Tetragonal Cd2HfSnO6 from first principles

This crystal was modelled from Sr2HfSnO6 (P4/mmm; itself made from SrHfO3 by substitution) by replacing Sr by Cd.

PBE: plane-wave DFT (Quantum ESPRESSO), gave the structure
MACE-MPA-0: machine-learned potential, relaxed for itself

Computing times, on virtual CPUs of a shared server
Method | k-points | One run
PBE (Quantum ESPRESSO) | 8×8×4 | 3.7 min on 8 CPUs
MACE-MPA-0 | n/a | under 1 s on 1 CPU
One run is the wall time to compute the 10-atom cell from scratch, at fixed geometry with those k-points, plus any analysis of its bands, orbitals and charges, which differs between methods.

A machine-learned potential finds that this structure, once disturbed, distorts and gains at least 263 meV per atom.

data_Cd2HfSnO6
_symmetry_space_group_name_H-M 'P4/mmm'
_symmetry_Int_Tables_number 123
_cell_length_a 4.091
_cell_length_b 4.091
_cell_length_c 8.103
_cell_angle_alpha 90
_cell_angle_beta 90
_cell_angle_gamma 90
loop_
_atom_site_label
_atom_site_fract_x
_atom_site_fract_y
_atom_site_fract_z
O1 0 0 0.2525
O2 0 0.5 0
O3 0 0.5 0.5
Cd1 0.5 0.5 0.2551
Sn1 0 0 0.5
Hf1 0 0 0

Method | Formation energy (eV/atom) | Volume per atom (Å³)
PBE | −1.651 | 13.56
MACE-MPA-0 | −1.851 | 13.42

At 0 K, MACE-MPA-0 finds it unstable, with imaginary vibration at the zone centre (down to 174i cm⁻¹).